Relaxed structures: MgZrCo4

Superlattices of MgZrCo4 and MgZrNi4 were built with (001) interfaces. Each has n planes of Co and then n of Ni, and n was varied. Each stands free: its atoms and lattice relaxed, so the two kinds of layer share one in-plane lattice. The two pure crystals are given unstrained, in the same structure.

MgZrCo4 (F-43m), spin-polarized, relaxed in PBEsol (VASP):
{"group": "F-43m", "cell": {"a": 6.743}, "sites": [["Co", "16e", 0.1254, 0.1254, 0.6254], ["Mg", "4a", 0, 0, 0], ["Zr", "4c", 0.25, 0.25, 0.25]]}

MgZrCo4 (F-43m), spin-polarized, relaxed in rVV10 (our DFT code):
{"group": "F-43m", "cell": {"a": 6.876}, "sites": [["Co", "16e", 0.1253, 0.1253, 0.6253], ["Mg", "4a", 0, 0, 0], ["Zr", "4c", 0.25, 0.25, 0.25]]}

MgZrCo2Ni2 (Imm2), 1 + 1 superlattice, spin-polarized, relaxed in rVV10 (our DFT code):
{"group": "Imm2", "cell": {"a": 4.797, "b": 4.877, "c": 6.974}, "sites": [["Co", "4c", 0.2493, 0.5, 0.1258], ["Mg", "2a", 0, 0, 0.9982], ["Ni", "4d", 0, 0.2516, 0.3738], ["Zr", "2b", 0, 0.5, 0.7527]]}

MgZrCo2Ni2 (Imm2), 1 + 1 superlattice, spin-polarized, relaxed in r2SCAN (our DFT code) (doubtful):
{"group": "Imm2", "cell": {"a": 4.716, "b": 4.87, "c": 6.939}, "sites": [["Co", "4c", 0.2464, 0.5, 0.3731], ["Mg", "2b", 0, 0.5, 0.0021], ["Ni", "4d", 0, 0.2492, 0.6281], ["Zr", "2a", 0, 0, 0.2456]]}

MgZrCo2Ni2 (P-4m2), 2 + 2 superlattice, spin-polarized, relaxed in PBEsol (VASP):
{"group": "P-4m2", "cell": {"a": 4.771, "c": 6.77}, "sites": [["Co", "4k", 0.2475, 0.5, 0.1211], ["Mg", "1a", 0, 0, 0], ["Mg", "1c", 0.5, 0.5, 0.5], ["Ni", "4j", 0, 0.2514, 0.3722], ["Zr", "2g", 0, 0.5, 0.7492]]}

MgZrCo2Ni2 (P-4m2), 2 + 2 superlattice, spin-polarized, relaxed in rVV10 (our DFT code):
{"group": "P-4m2", "cell": {"a": 4.86, "c": 6.906}, "sites": [["Co", "4k", 0.2479, 0.5, 0.1216], ["Mg", "1a", 0, 0, 0], ["Mg", "1c", 0.5, 0.5, 0.5], ["Ni", "4j", 0, 0.2513, 0.3723], ["Zr", "2g", 0, 0.5, 0.7484]]}

MgZrCo2Ni2 (P-4m2), 2 + 2 superlattice, spin-polarized, relaxed in r2SCAN (our DFT code) (doubtful):
{"group": "P-4m2", "cell": {"a": 4.803, "c": 6.95}, "sites": [["Co", "4k", 0.2533, 0.5, 0.1251], ["Mg", "1a", 0, 0, 0], ["Mg", "1c", 0.5, 0.5, 0.5], ["Ni", "4j", 0, 0.2502, 0.3728], ["Zr", "2g", 0, 0.5, 0.7394]]}

MgZrNi4 (F-43m), relaxed in PBEsol (VASP):
{"group": "F-43m", "cell": {"a": 6.775}, "sites": [["Mg", "4a", 0, 0, 0], ["Ni", "16e", 0.1257, 0.1257, 0.6257], ["Zr", "4c", 0.25, 0.25, 0.25]]}

MgZrNi4 (F-43m), relaxed in rVV10 (our DFT code):
{"group": "F-43m", "cell": {"a": 6.9}, "sites": [["Mg", "4a", 0, 0, 0], ["Ni", "16e", 0.1257, 0.1257, 0.6257], ["Zr", "4c", 0.25, 0.25, 0.25]]}
